Relaxed structures: SrLa2Ga3

In SrLa2Ga3, every Sr atom was replaced by Mg, Sc or Eu. Each began in the structure of SrLa2Ga3, and the atoms and the lattice relaxed within its symmetry.

SrLa2Ga3 (P4/mmm), relaxed in PBEsol (our DFT code):
{"group": "P4/mmm", "cell": {"a": 3.756, "c": 11.233}, "sites": [["Ga", "1d", 0.5, 0.5, 0.5], ["Ga", "2h", 0.5, 0.5, 0.1792], ["La", "2g", 0, 0, 0.3347], ["Sr", "1a", 0, 0, 0]]}

SrLa2Ga3 (P4/mmm), relaxed in vdW-DF3-opt1 (Quantum ESPRESSO):
{"group": "P4/mmm", "cell": {"a": 3.762, "c": 11.245}, "sites": [["Ga", "1d", 0.5, 0.5, 0.5], ["Ga", "2h", 0.5, 0.5, 0.1776], ["La", "2g", 0, 0, 0.3338], ["Sr", "1a", 0, 0, 0]]}

SrLa2Ga3 (P4/mmm), relaxed in r2SCAN (our DFT code):
{"group": "P4/mmm", "cell": {"a": 3.825, "c": 11.35}, "sites": [["Ga", "1d", 0.5, 0.5, 0.5], ["Ga", "2h", 0.5, 0.5, 0.1789], ["La", "2g", 0, 0, 0.3336], ["Sr", "1a", 0, 0, 0]]}

SrLa2Ga3 (P4/mmm), relaxed in AM05 (SIESTA):
{"group": "P4/mmm", "cell": {"a": 3.79, "c": 11.296}, "sites": [["Ga", "1d", 0.5, 0.5, 0.5], ["Ga", "2h", 0.5, 0.5, 0.1788], ["La", "2g", 0, 0, 0.335], ["Sr", "1a", 0, 0, 0]]}

MgLa2Ga3 (P4/mmm), relaxed in r2SCAN (our DFT code):
{"group": "P4/mmm", "cell": {"a": 3.536, "c": 11.386}, "sites": [["Ga", "1d", 0.5, 0.5, 0.5], ["Ga", "2h", 0.5, 0.5, 0.1255], ["La", "2g", 0, 0, 0.3177], ["Mg", "1a", 0, 0, 0]]}

MgLa2Ga3 (P4/mmm), relaxed in HSE06 (our DFT code):
{"group": "P4/mmm", "cell": {"a": 3.552, "c": 11.392}, "sites": [["Ga", "1d", 0.5, 0.5, 0.5], ["Ga", "2h", 0.5, 0.5, 0.1268], ["La", "2g", 0, 0, 0.3155], ["Mg", "1a", 0, 0, 0]]}

ScLa2Ga3 (P4/mmm), relaxed in vdW-DF3-opt1 (Quantum ESPRESSO):
{"group": "P4/mmm", "cell": {"a": 3.557, "c": 10.958}, "sites": [["Ga", "1d", 0.5, 0.5, 0.5], ["Ga", "2h", 0.5, 0.5, 0.1315], ["La", "2g", 0, 0, 0.3201], ["Sc", "1a", 0, 0, 0]]}

ScLa2Ga3 (P4/mmm), relaxed in r2SCAN (our DFT code):
{"group": "P4/mmm", "cell": {"a": 3.602, "c": 11.066}, "sites": [["Ga", "1d", 0.5, 0.5, 0.5], ["Ga", "2h", 0.5, 0.5, 0.1295], ["La", "2g", 0, 0, 0.3199], ["Sc", "1a", 0, 0, 0]]}

ScLa2Ga3 (P4/mmm), relaxed in HSE06 (our DFT code):
{"group": "P4/mmm", "cell": {"a": 3.61, "c": 11.041}, "sites": [["Ga", "1d", 0.5, 0.5, 0.5], ["Ga", "2h", 0.5, 0.5, 0.1314], ["La", "2g", 0, 0, 0.3203], ["Sc", "1a", 0, 0, 0]]}

ScLa2Ga3 (P4/mmm), relaxed in AM05 (SIESTA):
{"group": "P4/mmm", "cell": {"a": 3.562, "c": 10.978}, "sites": [["Ga", "1d", 0.5, 0.5, 0.5], ["Ga", "2h", 0.5, 0.5, 0.1309], ["La", "2g", 0, 0, 0.3199], ["Sc", "1a", 0, 0, 0]]}

EuLa2Ga3 (P4/mmm), spin-polarized, relaxed in r2SCAN (our DFT code):
{"group": "P4/mmm", "cell": {"a": 3.773, "c": 11.233}, "sites": [["Eu", "1a", 0, 0, 0], ["Ga", "1d", 0.5, 0.5, 0.5], ["Ga", "2h", 0.5, 0.5, 0.1646], ["La", "2g", 0, 0, 0.3299]]}

EuLa2Ga3 (P4/mmm), spin-polarized, relaxed in HSE06 (our DFT code):
{"group": "P4/mmm", "cell": {"a": 3.797, "c": 11.331}, "sites": [["Eu", "1a", 0, 0, 0], ["Ga", "1d", 0.5, 0.5, 0.5], ["Ga", "2h", 0.5, 0.5, 0.1732], ["La", "2g", 0, 0, 0.3313]]}
